Relaxed structures: AgCuCdSiSe4

In AgCuCdSiSe4, one Cd atom in 4 was replaced by Zn, Ga or Bi. All runs used one cell of 32 atoms, in which the atoms and the lattice relaxed.

Zn substituting for Cd in AgCuCdSiSe4 (I-4), 1 in 4, relaxed in r2SCAN:
{"group": "I-4", "cell": {"a": 8.163, "c": 22.694}, "sites": [["Ag", "8g", 0.2428, 0.2512, 0.6253], ["Cd", "2a", 0, 0, 0], ["Cd", "2b", 0, 0, 0.5], ["Cd", "2c", 0, 0.5, 0.25], ["Cu", "8g", 0.2443, 0.7487, 0.6266], ["Se", "8g", 0.0147, 0.7769, 0.1869], ["Se", "8g", 0.0157, 0.7678, 0.693], ["Se", "8g", 0.0167, 0.2764, 0.4371], ["Se", "8g", 0.0172, 0.2791, 0.939], ["Si", "4e", 0, 0, 0.248], ["Si", "4f", 0, 0.5, 0.0013], ["Zn", "2d", 0, 0.5, 0.75]]}

Zn substituting for Cd in AgCuCdSiSe4 (I-4), 1 in 4, relaxed in PBEsol:
{"group": "I-4", "cell": {"a": 8.111, "c": 22.424}, "sites": [["Ag", "8g", 0.2436, 0.251, 0.6254], ["Cd", "2a", 0, 0, 0], ["Cd", "2b", 0, 0, 0.5], ["Cd", "2c", 0, 0.5, 0.25], ["Cu", "8g", 0.2447, 0.7485, 0.6265], ["Se", "8g", 0.014, 0.7753, 0.1861], ["Se", "8g", 0.0149, 0.7658, 0.6918], ["Se", "8g", 0.0159, 0.2745, 0.4361], ["Se", "8g", 0.016, 0.2773, 0.9379], ["Si", "4e", 0, 0, 0.2483], ["Si", "4f", 0, 0.5, 0.0013], ["Zn", "2d", 0, 0.5, 0.75]]}

Zn substituting for Cd in AgCuCdSiSe4 (I-4), 1 in 4, relaxed in HSE06:
{"group": "I-4", "cell": {"a": 8.157, "c": 23.012}, "sites": [["Ag", "8g", 0.2436, 0.251, 0.6254], ["Cd", "2a", 0, 0, 0], ["Cd", "2b", 0, 0, 0.5], ["Cd", "2c", 0, 0.5, 0.25], ["Cu", "8g", 0.2447, 0.7487, 0.6263], ["Se", "8g", 0.0136, 0.7775, 0.188], ["Se", "8g", 0.0142, 0.7693, 0.6935], ["Se", "8g", 0.0151, 0.2772, 0.4382], ["Se", "8g", 0.0153, 0.2795, 0.9398], ["Si", "4e", 0, 0, 0.2481], ["Si", "4f", 0, 0.5, 0.0011], ["Zn", "2d", 0, 0.5, 0.75]]}

Ga substituting for Cd in AgCuCdSiSe4 (I-4), 1 in 4, relaxed in r2SCAN:
{"group": "I-4", "cell": {"a": 8.262, "c": 22.387}, "sites": [["Ag", "8g", 0.2475, 0.2519, 0.6255], ["Cd", "2a", 0, 0, 0], ["Cd", "2b", 0, 0, 0.5], ["Cd", "2c", 0, 0.5, 0.25], ["Cu", "8g", 0.2459, 0.7487, 0.6258], ["Ga", "2d", 0, 0.5, 0.75], ["Se", "8g", 0.0154, 0.7733, 0.6904], ["Se", "8g", 0.016, 0.2774, 0.4372], ["Se", "8g", 0.0164, 0.7782, 0.1878], ["Se", "8g", 0.0165, 0.2791, 0.9388], ["Si", "4e", 0, 0, 0.2495], ["Si", "4f", 0, 0.5, 0.001]]}

Ga substituting for Cd in AgCuCdSiSe4 (I-4), 1 in 4, relaxed in PBEsol:
{"group": "I-4", "cell": {"a": 8.205, "c": 22.134}, "sites": [["Ag", "8g", 0.2475, 0.252, 0.6257], ["Cd", "2a", 0, 0, 0], ["Cd", "2b", 0, 0, 0.5], ["Cd", "2c", 0, 0.5, 0.25], ["Cu", "8g", 0.2463, 0.7483, 0.6257], ["Ga", "2d", 0, 0.5, 0.75], ["Se", "8g", 0.0148, 0.771, 0.6895], ["Se", "8g", 0.015, 0.2752, 0.436], ["Se", "8g", 0.0153, 0.2771, 0.9378], ["Se", "8g", 0.0156, 0.7763, 0.1868], ["Si", "4e", 0, 0, 0.2496], ["Si", "4f", 0, 0.5, 0.0012]]}

Bi substituting for Cd in AgCuCdSiSe4 (I-4), 1 in 4, spin-polarized, relaxed in r2SCAN:
{"group": "I-4", "cell": {"a": 8.452, "c": 21.867}, "sites": [["Ag", "8g", 0.2472, 0.7519, 0.8747], ["Bi", "2d", 0, 0.5, 0.75], ["Cd", "2a", 0, 0, 0], ["Cd", "2b", 0, 0, 0.5], ["Cd", "2c", 0, 0.5, 0.25], ["Cu", "8g", 0.2461, 0.7502, 0.1232], ["Se", "8g", 0.0143, 0.2797, 0.4381], ["Se", "8g", 0.0158, 0.2789, 0.9381], ["Se", "8g", 0.0171, 0.7793, 0.1881], ["Se", "8g", 0.0181, 0.7912, 0.6843], ["Si", "4e", 0, 0, 0.2501], ["Si", "4f", 0, 0.5, 0.5001]]}

Bi substituting for Cd in AgCuCdSiSe4 (I-4), 1 in 4, spin-polarized, relaxed in PBEsol:
{"group": "I-4", "cell": {"a": 8.379, "c": 21.668}, "sites": [["Ag", "8g", 0.2469, 0.7525, 0.8747], ["Bi", "2d", 0, 0.5, 0.75], ["Cd", "2a", 0, 0, 0], ["Cd", "2b", 0, 0, 0.5], ["Cd", "2c", 0, 0.5, 0.25], ["Cu", "8g", 0.2457, 0.7503, 0.123], ["Se", "8g", 0.0129, 0.2775, 0.437], ["Se", "8g", 0.0148, 0.2768, 0.9371], ["Se", "8g", 0.0162, 0.7772, 0.1872], ["Se", "8g", 0.0171, 0.7898, 0.6826], ["Si", "4e", 0, 0, 0.2503], ["Si", "4f", 0, 0.5, 0.5]]}
